Relaxed structures: CdHg4S5

In CdHg4S5, every Cd atom was replaced by Mg or Zn. Each began in the structure of CdHg4S5, and the atoms and the lattice relaxed within its symmetry.

ZnHg4S5 (I-4m2), relaxed in LDA (SIESTA):
{"group": "I-4m2", "cell": {"a": 4.024, "c": 29.099}, "sites": [["Hg", "4e", 0, 0, 0.0934], ["Hg", "4e", 0, 0, 0.3022], ["S", "2c", 0, 0.5, 0.25], ["S", "4f", 0, 0.5, 0.0413], ["S", "4f", 0, 0.5, 0.6456], ["Zn", "2b", 0, 0, 0.5]]}

MgHg4S5 (I-4m2), held on the lattice of CdHg4S5, relaxed in PBEsol (our DFT code):
{"group": "I-4m2", "cell": {"a": 4.154, "c": 29.24}, "sites": [["Hg", "4e", 0, 0, 0.0968], ["Hg", "4e", 0, 0, 0.3011], ["Mg", "2b", 0, 0, 0.5], ["S", "2c", 0, 0.5, 0.25], ["S", "4f", 0, 0.5, 0.0457], ["S", "4f", 0, 0.5, 0.6479]]}

MgHg4S5 (I-4m2), held on the lattice of CdHg4S5, relaxed in r2SCAN (our DFT code):
{"group": "I-4m2", "cell": {"a": 4.19, "c": 29.507}, "sites": [["Hg", "4e", 0, 0, 0.0963], ["Hg", "4e", 0, 0, 0.3012], ["Mg", "2b", 0, 0, 0.5], ["S", "2c", 0, 0.5, 0.25], ["S", "4f", 0, 0.5, 0.0449], ["S", "4f", 0, 0.5, 0.6476]]}
